Crystal record: ZrMoAsP (Imm2)

ZrMoAsP was built from TiMoAsP (Imm2; itself made from NbAs by substitution) by replacing Ti by Zr.

Method
PBEsol: plane-wave DFT (VASP), gave the structure
SevenNet-l3i5: machine-learned potential, relaxed for itself

Computing times, on virtual CPUs of a shared server
Method | k-points | One run
PBEsol (VASP) | 12×12×12 | 3.1 min on 1 CPU
LAK (VASP) | 12×12×12 | 3.3 min on 4 CPUs
SevenNet-l3i5 | n/a | under 1 s on 1 CPU
One run is the wall time to compute the 4-atom cell from scratch, at fixed geometry with those k-points, plus any analysis of its bands, orbitals and charges, which differs between methods.

The density of states is a broadened average over interpolated bands, and can be 20% or more from the value at the Fermi level itself. The formation energy's elemental references include orthorhombic P. The Fermi velocity is from interpolated bands, which at times puts it 10 to 20% too low.

Properties
Property | PBEsol | SevenNet-l3i5
Formation energy (eV/atom) | −0.837 | −0.785
Volume per atom (Å³) | 16.80 | 17.30
Bulk modulus (GPa) | n/a | 160
Density of states at E_F (states/eV per atom) | 0.31 | n/a
Mean Fermi velocity (10⁵ m/s) | 2.9 | n/a

It has no band gap in PBEsol, and the states at the Fermi level are mainly Mo d and Zr d.

Stability
At 0 K, SevenNet-l3i5 finds it unstable, with imaginary vibration in a supercell of 16 atoms (down to 62i cm⁻¹).

Structure
The crystal is orthorhombic (Imm2). Its primitive cell in JSON:
{"lattice_angstrom": [[3.2985, 0.0, 0.0], [0.0, 3.4452, 0.0], [-1.6492, -1.7226, 5.9123]], "species": ["P", "Zr", "As", "Mo"], "fractional": [[0.3275, 0.8275, 0.655], [0.4934, 0.4934, 0.9869], [0.0918, 0.0918, 0.1837], [0.7532, 0.2532, 0.5064]]}